Computed properties of FeRh4CuGa2 (P4/mmm)

The starting structure is a calculated one from the Open Quantum Materials Database.

How was it computed?
r2SCAN: meta-GGA DFT (VASP), gave the structure
PBEsol: plane-wave DFT (VASP), relaxed for itself
PBEsol+SOC: plane-wave DFT (VASP), at the r2SCAN geometry
PET-OMat-S: machine-learned potential, relaxed for itself

Computing times, on virtual CPUs of a shared AMD EPYC server
Method | k-points | One run
r2SCAN (VASP) | 9×9×6 | not given
PBEsol (VASP) | 9×9×6 | not given
PBEsol+SOC (VASP) | 9×9×6 | not given
MGGAC (VASP) | 9×9×6 | not given
PET-OMat-S | n/a | under 1 s on 1 CPU
PBEsol+DMFT (w2dynamics) | 10×10×8 | 14 min on 8 CPUs
One run is the wall time to compute the 8-atom cell from scratch, at fixed geometry with those k-points, plus any analysis of its bands, orbitals and charges, which differs between methods. DMFT's k-points and times are for primitive cells, which can have fewer atoms, and one run covers its bands and all the iterations of its loop.

The density of states is a broadened average over interpolated bands, and can be 20% or more from the value at the Fermi level itself. The spins were started parallel, and another order may lie lower.

Where are the atoms?
The crystal is tetragonal (P4/mmm). Its primitive cell in POSCAR format:
FeRh4CuGa2
1.0
4.2151 0 0
0 4.2151 0
0 0 5.9681
Fe Cu Ga Rh
1 1 2 4
Direct
0 0 0
0.5 0.5 0.5
0 0 0.5
0.5 0.5 0
0 0.5 0.2489
0 0.5 0.7511
0.5 0 0.2489
0.5 0 0.7511

What does the calculation predict?
Property | r2SCAN | PBEsol | PBEsol+SOC | PET-OMat-S
Formation energy (eV/atom) | −0.503 | −0.413 | n/a | −0.401
Spin moment per atom (μB) | 0.61 | 0.57 | 0.57 | n/a
Volume per atom (Å³) | 13.25 | 13.05 | n/a | 13.56
Bulk modulus (GPa) | n/a | n/a | n/a | 189
Density of states at E_F (states/eV per atom) | 0.42 | 0.49 | 0.49 | n/a

It has no band gap in r2SCAN, and the states at the Fermi level are mainly Rh d. Dynamical mean-field theory (PBEsol+DMFT in w2dynamics; U = 6.6 eV and J = 0.82 eV on Fe d; U = 4.5 eV and J = 0.67 eV on Rh d) describes the paramagnet at 600 K. Such results depend on U and J. The paramagnet is a bad metal, in which d electrons of Fe scatter too strongly to form quasiparticles, so it has no mass enhancement. It has unscreened d moments of up to 3.0 μB.

What is known of its stability?
At 0 K, PET-OMat-S finds no imaginary vibration in a supercell of 64 atoms.